Monoclinic BaPtAuBiSb from first principles

The starting structure is a calculated one from the Open Quantum Materials Database.

How was it computed?
r2SCAN: meta-GGA DFT (VASP), gave the structure
PBEsol: plane-wave DFT (VASP), relaxed for itself
PET-OMat-S: machine-learned potential, relaxed for itself
MS0: meta-GGA DFT (VASP), relaxed for itself

Computing times, on virtual CPUs of a shared Intel Xeon server
Method | k-points | One run
r2SCAN (VASP) | 6×6×3 | not given
PBEsol (VASP) | 6×6×3 | not given
rSCAN (GPAW) | 6×6×3 | 5.1 min on 8 CPUs
MS0 (VASP) | 6×6×3 | not given
PET-OMat-S | n/a | under 1 s on 1 CPU
One run is the wall time to compute the 10-atom cell from scratch, at fixed geometry with those k-points, plus any analysis of its bands, orbitals and charges, which differs between methods.

Optical values are for the mean permittivity over polarisations, from direct transitions, broadened by 0.1 eV or more, and lack excitons, local fields and phonons. They have a k-mesh of their own (8×8×4), which can leave them a few per cent off. Free electrons have Gaussian fillings of 0.2 eV here, and an assumed damping of 0.1 eV. In tests on known metals, the reflectance of orange or red light was typically 5 points off, but up to 30 in coloured ones such as copper and gold. In tests on known crystals, the index and extinction at 193 nm were typically 0.1 off, and at times 0.6. MS0 is the first meta-GGA “made simple”. The density of states is a broadened average over interpolated bands, and can be 20% or more from the value at the Fermi level itself. The k-mesh alone can make changes of about 3% in the density of states, so its trend here is hardly resolved.

Where are the atoms?
The crystal is monoclinic (P21/m). Its primitive cell in POSCAR format:
BaPtAuBiSb
1.0
4.9495 0 0.0079
0 4.8997 0
-0.3051 0 10.9084
Sb Ba Pt Au Bi
2 2 2 2 2
Direct
0.7488 0.75 0.5004
0.2512 0.25 0.4996
0.2357 0.75 0.2537
0.7643 0.25 0.7463
0.2544 0.75 0.6034
0.7456 0.25 0.3966
0.8015 0.75 0.0007
0.1985 0.25 0.9993
0.2911 0.75 0.86
0.7089 0.25 0.14

What does the calculation predict?
Property | r2SCAN | PBEsol | PET-OMat-S | MS0
Formation energy (eV/atom) | −0.764 | −0.700 | −0.674 | −0.788
Volume per atom (Å³) | 26.45 | 25.64 | 27.10 | 25.73
Reflectance at 589 nm (%) | 47.1 | 48.9 | n/a | n/a
Refractive index at 589 nm | 2.90 | 2.95 | n/a | n/a
Extinction coefficient at 193 nm | 1.93 | 1.98 | n/a | n/a
Bulk modulus (GPa) | n/a | n/a | 65 | n/a
Density of states within 0.4 eV of E_F (states/eV per atom) | 0.34 | 0.35 | n/a | 0.34

It has no band gap in r2SCAN.

What is known of its stability?
At 0 K, PET-OMat-S finds no imaginary vibration in a supercell of 40 atoms.